Relaxed structures: V2Pt3Zn

Biaxial strain was applied to V2Pt3Zn in the (110) plane. Positive strain is tensile. The atoms and the rest of the lattice relaxed, so that the only stress is the imposed one.

V2Pt3Zn (P4/mmm), relaxed in rev-vdW-DF2 (VASP):
{"group": "P4/mmm", "cell": {"a": 2.734, "c": 11.381}, "sites": [["Pt", "1c", 0.5, 0.5, 0], ["Pt", "2h", 0.5, 0.5, 0.3298], ["V", "2g", 0, 0, 0.1689], ["Zn", "1b", 0, 0, 0.5]]}

V2Pt3Zn (P4/mmm), -1.6% biaxial strain in the (110) plane, relaxed in r2SCAN (VASP):
{"group": "Cmmm", "cell": {"a": 3.8, "b": 3.927, "c": 11.174}, "sites": [["Pt", "2b", 0, 0.5, 0], ["Pt", "4l", 0, 0.5, 0.3328], ["V", "4k", 0, 0, 0.1698], ["Zn", "2d", 0, 0, 0.5]]}

V2Pt3Zn (P4/mmm), -1.6% biaxial strain in the (110) plane, relaxed in PBEsol (Quantum ESPRESSO):
{"group": "Cmmm", "cell": {"a": 3.772, "b": 3.898, "c": 11.102}, "sites": [["Pt", "2b", 0, 0.5, 0], ["Pt", "4l", 0, 0.5, 0.3319], ["V", "4k", 0, 0, 0.1697], ["Zn", "2d", 0, 0, 0.5]]}

V2Pt3Zn (P4/mmm), -0.8% biaxial strain in the (110) plane, relaxed in r2SCAN (VASP):
{"group": "Cmmm", "cell": {"a": 3.83, "b": 3.895, "c": 11.265}, "sites": [["Pt", "2b", 0, 0.5, 0], ["Pt", "4l", 0, 0.5, 0.3321], ["V", "4k", 0, 0, 0.1696], ["Zn", "2d", 0, 0, 0.5]]}

V2Pt3Zn (P4/mmm), -0.8% biaxial strain in the (110) plane, relaxed in PBEsol (Quantum ESPRESSO):
{"group": "Cmmm", "cell": {"a": 3.803, "b": 3.866, "c": 11.193}, "sites": [["Pt", "2b", 0, 0.5, 0], ["Pt", "4l", 0, 0.5, 0.3313], ["V", "4k", 0, 0, 0.1695], ["Zn", "2d", 0, 0, 0.5]]}

V2Pt3Zn (P4/mmm), +0.8% biaxial strain in the (110) plane, relaxed in r2SCAN (VASP):
{"group": "Cmmm", "cell": {"a": 3.829, "b": 3.892, "c": 11.447}, "sites": [["Pt", "2b", 0, 0.5, 0], ["Pt", "4l", 0, 0.5, 0.3307], ["V", "4k", 0, 0, 0.1692], ["Zn", "2d", 0, 0, 0.5]]}

V2Pt3Zn (P4/mmm), +0.8% biaxial strain in the (110) plane, relaxed in PBEsol (Quantum ESPRESSO):
{"group": "Cmmm", "cell": {"a": 3.802, "b": 3.864, "c": 11.373}, "sites": [["Pt", "2b", 0, 0.5, 0], ["Pt", "4l", 0, 0.5, 0.3299], ["V", "4k", 0, 0, 0.1691], ["Zn", "2d", 0, 0, 0.5]]}

V2Pt3Zn (P4/mmm), +1.6% biaxial strain in the (110) plane, relaxed in r2SCAN (VASP) (doubtful):
{"group": "Cmmm", "cell": {"a": 3.796, "b": 3.923, "c": 11.538}, "sites": [["Pt", "2b", 0, 0.5, 0], ["Pt", "4l", 0, 0.5, 0.33], ["V", "4k", 0, 0, 0.1689], ["Zn", "2d", 0, 0, 0.5]]}

V2Pt3Zn (P4/mmm), +1.6% biaxial strain in the (110) plane, relaxed in PBEsol (Quantum ESPRESSO):
{"group": "Cmmm", "cell": {"a": 3.77, "b": 3.895, "c": 11.464}, "sites": [["Pt", "2b", 0, 0.5, 0], ["Pt", "4l", 0, 0.5, 0.3292], ["V", "4k", 0, 0, 0.1688], ["Zn", "2d", 0, 0, 0.5]]}

V2Pt3Zn (P4/mmm), +1.6% biaxial strain in the (110) plane, relaxed in rev-vdW-DF2 (VASP):
{"group": "Cmmm", "cell": {"a": 3.802, "b": 3.928, "c": 11.563}, "sites": [["Pt", "2b", 0, 0.5, 0], ["Pt", "4l", 0, 0.5, 0.3283], ["V", "4k", 0, 0, 0.1683], ["Zn", "2d", 0, 0, 0.5]]}

V2Pt3Zn (P4/mmm), +1.6% biaxial strain in the (110) plane, other dimensions held, relaxed in r2SCAN (VASP):
{"group": "Cmmm", "cell": {"a": 3.861, "b": 3.923, "c": 11.538}, "sites": [["Pt", "2b", 0, 0.5, 0], ["Pt", "4l", 0, 0.5, 0.3296], ["V", "4k", 0, 0, 0.1689], ["Zn", "2d", 0, 0, 0.5]]}

V2Pt3Zn (P4/mmm), +1.6% biaxial strain in the (110) plane, other dimensions held, relaxed in PBEsol (Quantum ESPRESSO):
{"group": "Cmmm", "cell": {"a": 3.833, "b": 3.895, "c": 11.464}, "sites": [["Pt", "2b", 0, 0.5, 0], ["Pt", "4l", 0, 0.5, 0.3288], ["V", "4k", 0, 0, 0.1688], ["Zn", "2d", 0, 0, 0.5]]}
